Relaxed structures: Ta2MoS4Se2

Biaxial strain was applied to Ta2MoS4Se2 in the (0001) plane. Positive strain is tensile. Indices refer to the conventional cell of the ordered crystal (P-6m2). The atoms and the rest of the lattice relaxed, so that the only stress is the imposed one.

Ta2MoS4Se2 (P-6m2), relaxed in LDA (GPAW):
{"group": "P-6m2", "cell": {"a": 3.261, "c": 18.627}, "sites": [["Mo", "1a", 0, 0, 0], ["S", "2g", 0, 0, 0.2448], ["S", "2g", 0, 0, 0.4116], ["Se", "2i", "2/3", "1/3", 0.0885], ["Ta", "2i", "2/3", "1/3", 0.3286]]}

Ta2MoS4Se2 (P-6m2), -3% biaxial strain in the (0001) plane, relaxed in r2SCAN+rVV10 (VASP):
{"group": "P-6m2", "cell": {"a": 3.221, "c": 19.472}, "sites": [["Mo", "1a", 0, 0, 0], ["S", "2g", 0, 0, 0.2473], ["S", "2g", 0, 0, 0.4103], ["Se", "2i", "2/3", "1/3", 0.0869], ["Ta", "2i", "2/3", "1/3", 0.3289]]}

Ta2MoS4Se2 (P-6m2), -3% biaxial strain in the (0001) plane, relaxed in rev-vdW-DF2 (VASP):
{"group": "P-6m2", "cell": {"a": 3.213, "c": 19.282}, "sites": [["Mo", "1a", 0, 0, 0], ["S", "2g", 0, 0, 0.246], ["S", "2g", 0, 0, 0.4124], ["Se", "2i", "2/3", "1/3", 0.0887], ["Ta", "2i", "2/3", "1/3", 0.3294]]}

Ta2MoS4Se2 (P-6m2), -3% biaxial strain in the (0001) plane, relaxed in LDA (GPAW):
{"group": "P-6m2", "cell": {"a": 3.163, "c": 18.804}, "sites": [["Mo", "1a", 0, 0, 0], ["S", "2g", 0, 0, 0.244], ["S", "2g", 0, 0, 0.413], ["Se", "2i", "2/3", "1/3", 0.0898], ["Ta", "2i", "2/3", "1/3", 0.3288]]}

Ta2MoS4Se2 (P-6m2), -1.5% biaxial strain in the (0001) plane, relaxed in r2SCAN+rVV10 (VASP):
{"group": "P-6m2", "cell": {"a": 3.271, "c": 19.411}, "sites": [["Mo", "1a", 0, 0, 0], ["S", "2g", 0, 0, 0.2474], ["S", "2g", 0, 0, 0.4093], ["Se", "2i", "2/3", "1/3", 0.0862], ["Ta", "2i", "2/3", "1/3", 0.3285]]}

Ta2MoS4Se2 (P-6m2), -1.5% biaxial strain in the (0001) plane, relaxed in rev-vdW-DF2 (VASP):
{"group": "P-6m2", "cell": {"a": 3.263, "c": 19.216}, "sites": [["Mo", "1a", 0, 0, 0], ["S", "2g", 0, 0, 0.2463], ["S", "2g", 0, 0, 0.4115], ["Se", "2i", "2/3", "1/3", 0.0881], ["Ta", "2i", "2/3", "1/3", 0.3291]]}

Ta2MoS4Se2 (P-6m2), -1.5% biaxial strain in the (0001) plane, relaxed in LDA (GPAW):
{"group": "P-6m2", "cell": {"a": 3.212, "c": 18.717}, "sites": [["Mo", "1a", 0, 0, 0], ["S", "2g", 0, 0, 0.2445], ["S", "2g", 0, 0, 0.4124], ["Se", "2i", "2/3", "1/3", 0.0891], ["Ta", "2i", "2/3", "1/3", 0.3288]]}

Ta2MoS4Se2 (P-6m2), +1.5% biaxial strain in the (0001) plane, relaxed in r2SCAN+rVV10 (VASP):
{"group": "P-6m2", "cell": {"a": 3.371, "c": 19.231}, "sites": [["Mo", "1a", 0, 0, 0], ["S", "2g", 0, 0, 0.2475], ["S", "2g", 0, 0, 0.4076], ["Se", "2i", "2/3", "1/3", 0.0851], ["Ta", "2i", "2/3", "1/3", 0.3277]]}

Ta2MoS4Se2 (P-6m2), +1.5% biaxial strain in the (0001) plane, relaxed in rev-vdW-DF2 (VASP):
{"group": "P-6m2", "cell": {"a": 3.362, "c": 19.05}, "sites": [["Mo", "1a", 0, 0, 0], ["S", "2g", 0, 0, 0.2464], ["S", "2g", 0, 0, 0.4096], ["Se", "2i", "2/3", "1/3", 0.0868], ["Ta", "2i", "2/3", "1/3", 0.3283]]}

Ta2MoS4Se2 (P-6m2), +1.5% biaxial strain in the (0001) plane, relaxed in LDA (GPAW):
{"group": "P-6m2", "cell": {"a": 3.31, "c": 18.533}, "sites": [["Mo", "1a", 0, 0, 0], ["S", "2g", 0, 0, 0.2451], ["S", "2g", 0, 0, 0.4109], ["Se", "2i", "2/3", "1/3", 0.088], ["Ta", "2i", "2/3", "1/3", 0.3284]]}

Ta2MoS4Se2 (P-6m2), +3% biaxial strain in the (0001) plane, relaxed in r2SCAN+rVV10 (VASP):
{"group": "P-6m2", "cell": {"a": 3.421, "c": 19.143}, "sites": [["Mo", "1a", 0, 0, 0], ["S", "2g", 0, 0, 0.2475], ["S", "2g", 0, 0, 0.4069], ["Se", "2i", "2/3", "1/3", 0.0846], ["Ta", "2i", "2/3", "1/3", 0.3275]]}

Ta2MoS4Se2 (P-6m2), +3% biaxial strain in the (0001) plane, relaxed in rev-vdW-DF2 (VASP):
{"group": "P-6m2", "cell": {"a": 3.412, "c": 18.966}, "sites": [["Mo", "1a", 0, 0, 0], ["S", "2g", 0, 0, 0.2465], ["S", "2g", 0, 0, 0.4087], ["Se", "2i", "2/3", "1/3", 0.0863], ["Ta", "2i", "2/3", "1/3", 0.328]]}

Ta2MoS4Se2 (P-6m2), +3% biaxial strain in the (0001) plane, relaxed in LDA (GPAW):
{"group": "P-6m2", "cell": {"a": 3.359, "c": 18.41}, "sites": [["Mo", "1a", 0, 0, 0], ["S", "2g", 0, 0, 0.2452], ["S", "2g", 0, 0, 0.4103], ["Se", "2i", "2/3", "1/3", 0.0876], ["Ta", "2i", "2/3", "1/3", 0.3283]]}

Ta2MoS4Se2 (P-6m2), +3% biaxial strain in the (0001) plane, other dimensions held, relaxed in r2SCAN+rVV10 (VASP):
{"group": "P-6m2", "cell": {"a": 3.421, "c": 19.317}, "sites": [["Mo", "1a", 0, 0, 0], ["S", "2g", 0, 0, 0.2478], ["S", "2g", 0, 0, 0.4059], ["Se", "2i", "2/3", "1/3", 0.0839], ["Ta", "2i", "2/3", "1/3", 0.3271]]}

Ta2MoS4Se2 (P-6m2), +3% biaxial strain in the (0001) plane, other dimensions held, relaxed in rev-vdW-DF2 (VASP):
{"group": "P-6m2", "cell": {"a": 3.412, "c": 19.13}, "sites": [["Mo", "1a", 0, 0, 0], ["S", "2g", 0, 0, 0.2468], ["S", "2g", 0, 0, 0.4078], ["Se", "2i", "2/3", "1/3", 0.0856], ["Ta", "2i", "2/3", "1/3", 0.3276]]}

Ta2MoS4Se2 (P-6m2), +3% biaxial strain in the (0001) plane, other dimensions held, relaxed in LDA (GPAW):
{"group": "P-6m2", "cell": {"a": 3.359, "c": 18.635}, "sites": [["Mo", "1a", 0, 0, 0], ["S", "2g", 0, 0, 0.2454], ["S", "2g", 0, 0, 0.4087], ["Se", "2i", "2/3", "1/3", 0.0866], ["Ta", "2i", "2/3", "1/3", 0.3275]]}
